Relaxed structures: Sc3Al2N5

Films of Sc3Al2N5 with (110) faces were cut to different thicknesses. Each has the bulk's composition, and bare surfaces. Indices refer to the conventional cell of the ordered crystal (I4/mmm). On the cubic axes of the simpler crystal in which Al and Sc aren't told apart, (110) is of the type {100}. The in-plane lattice was held at the bulk's, and all atoms relaxed.

The (110) surface of Sc3Al2N5 (I4/mmm), 4.3 Å film, relaxed in PBEsol (Quantum ESPRESSO):
20
Lattice="4.3444 0 0 -2.1722 10.7841 0 0 0 15.1746" pbc="T T F"
N 0 0 6.531
Sc 2.172 0 6.457
N 2.172 2.135 6.542
N 0 4.207 6.525
Sc 2.172 4.26 6.495
Sc 0 6.524 6.495
N 2.172 6.577 6.525
N 0 8.649 6.542
Al 0 2.125 6.691
Al 2.172 8.659 6.691
Al 2.172 2.125 8.483
Al 0 8.659 8.483
N 2.172 0 8.644
N 0 2.135 8.632
N 2.172 4.207 8.65
N 0 6.577 8.65
N 2.172 8.649 8.632
Sc 0 0 8.718
Sc 0 4.26 8.68
Sc 2.172 6.524 8.68

The (110) surface of Sc3Al2N5 (I4/mmm), 6.5 Å film, relaxed in PBEsol (Quantum ESPRESSO):
30
Lattice="4.3444 0 0 -2.1722 10.7841 0 0 0 17.3492" pbc="T T F"
N 0 0 6.491
Sc 2.172 0 6.483
N 0 4.18 6.479
Sc 2.172 4.233 6.484
Sc 0 6.551 6.484
N 2.172 6.605 6.479
Al 0 2.139 6.726
N 2.172 2.134 6.672
Al 2.172 8.645 6.726
N 0 8.65 6.672
Sc 0 0 8.675
N 2.172 0 8.675
N 0 2.141 8.675
Al 2.172 2.121 8.675
Sc 0 4.306 8.675
N 2.172 4.272 8.675
N 0 6.512 8.675
Sc 2.172 6.479 8.675
N 2.172 8.643 8.675
Al 0 8.664 8.675
Al 0 2.139 10.623
Al 2.172 8.645 10.623
N 2.172 2.134 10.677
N 0 8.65 10.677
N 0 0 10.858
Sc 2.172 0 10.866
N 0 4.18 10.871
Sc 2.172 4.233 10.865
Sc 0 6.551 10.865
N 2.172 6.605 10.871

The (110) surface of Sc3Al2N5 (I4/mmm), 8.7 Å film, relaxed in PBEsol (Quantum ESPRESSO):
40
Lattice="4.3444 0 0 -2.1722 10.7841 0 0 0 19.5238" pbc="T T F"
N 0 0 6.521
Sc 2.172 0 6.497
N 0 4.163 6.483
Sc 2.172 4.217 6.475
Sc 0 6.567 6.475
N 2.172 6.621 6.483
N 2.172 2.127 6.704
N 0 8.657 6.704
Al 0 2.127 6.769
Al 2.172 8.657 6.769
N 2.172 4.258 8.648
N 0 6.526 8.648
Sc 0 0 8.705
N 2.172 0 8.669
N 0 2.149 8.75
Al 2.172 2.142 8.709
Sc 0 4.297 8.663
Sc 2.172 6.487 8.663
Al 0 8.642 8.709
N 2.172 8.636 8.75
Sc 2.172 0 10.819
Al 0 2.142 10.815
N 2.172 2.149 10.774
N 0 8.636 10.774
Al 2.172 8.642 10.815
N 0 0 10.855
N 0 4.258 10.876
Sc 2.172 4.297 10.861
Sc 0 6.487 10.861
N 2.172 6.526 10.876
N 0 2.127 12.82
Al 2.172 2.127 12.755
Al 0 8.657 12.755
N 2.172 8.657 12.82
Sc 0 0 13.027
N 2.172 0 13.002
Sc 0 4.217 13.049
N 2.172 4.163 13.041
N 0 6.621 13.041
Sc 2.172 6.567 13.049
